Relaxed structures: CoNi3Ge2Si2

Biaxial strain was applied to CoNi3Ge2Si2 in the (001) plane. Positive strain is tensile. Indices refer to the conventional cell of the ordered crystal (Pm). The atoms and the rest of the lattice relaxed, so that the only stress is the imposed one.

CoNi3Ge2Si2 (Pm), +0.75% biaxial strain in the (001) plane, relaxed in PBEsol (VASP):
{"group": "Pm", "cell": {"a": 5.324, "b": 3.288, "c": 5.685, "beta": 90.04}, "sites": [["Co", "1b", 0.0042, 0.5, 0.1902], ["Ge", "1a", 0.694, 0, 0.0832], ["Ge", "1b", 0.8162, 0.5, 0.5772], ["Ni", "1a", 0.019, 0, 0.8111], ["Ni", "1a", 0.4931, 0, 0.6897], ["Ni", "1b", 0.4813, 0.5, 0.3127], ["Si", "1a", 0.1804, 0, 0.4139], ["Si", "1b", 0.3118, 0.5, 0.922]]}

CoNi3Ge2Si2 (Pm), +2.25% biaxial strain in the (001) plane, relaxed in PBEsol (VASP):
{"group": "Pm", "cell": {"a": 5.403, "b": 3.337, "c": 5.6, "beta": 90.01}, "sites": [["Co", "1b", 0.005, 0.5, 0.1892], ["Ge", "1a", 0.6948, 0, 0.0863], ["Ge", "1b", 0.8159, 0.5, 0.58], ["Ni", "1a", 0.0203, 0, 0.8121], ["Ni", "1a", 0.4922, 0, 0.6886], ["Ni", "1b", 0.4802, 0.5, 0.3135], ["Si", "1a", 0.18, 0, 0.4112], ["Si", "1b", 0.3117, 0.5, 0.9191]]}

CoNi3Ge2Si2 (Pm), +2.25% biaxial strain in the (001) plane, other dimensions held, relaxed in PBEsol (VASP):
{"group": "Pm", "cell": {"a": 5.403, "b": 3.337, "c": 5.727, "beta": 90.06}, "sites": [["Co", "1b", 0.0061, 0.5, 0.1911], ["Ge", "1a", 0.6962, 0, 0.0841], ["Ge", "1b", 0.8149, 0.5, 0.5774], ["Ni", "1a", 0.0186, 0, 0.8104], ["Ni", "1a", 0.4908, 0, 0.6908], ["Ni", "1b", 0.4818, 0.5, 0.3116], ["Si", "1a", 0.1815, 0, 0.4132], ["Si", "1b", 0.3101, 0.5, 0.9215]]}
